Relaxed structures: Pb3HgSe4

In Pb3HgSe4, every Se atom was replaced by S or Te. Each began in the structure of Pb3HgSe4, and the atoms and the lattice relaxed within its symmetry.

Pb3HgS4 (R-3m), unstable to distortion according to a learned potential, relaxed in PBE (VASP):
{"group": "R-3m", "cell": {"a": 4.187, "c": 40.507}, "sites": [["Hg", "3a", 0, 0, 0], ["Pb", "3b", 0, 0, 0.5], ["Pb", "6c", 0, 0, 0.2534], ["S", "6c", 0, 0, 0.1233], ["S", "6c", 0, 0, 0.3703]]}

Pb3HgS4 (R-3m), held on the lattice of Pb3HgSe4, relaxed in PBE (VASP):
{"group": "R-3m", "cell": {"a": 4.339, "c": 42.029}, "sites": [["Hg", "3a", 0, 0, 0], ["Pb", "3b", 0, 0, 0.5], ["Pb", "6c", 0, 0, 0.2532], ["S", "6c", 0, 0, 0.1235], ["S", "6c", 0, 0, 0.3708]]}
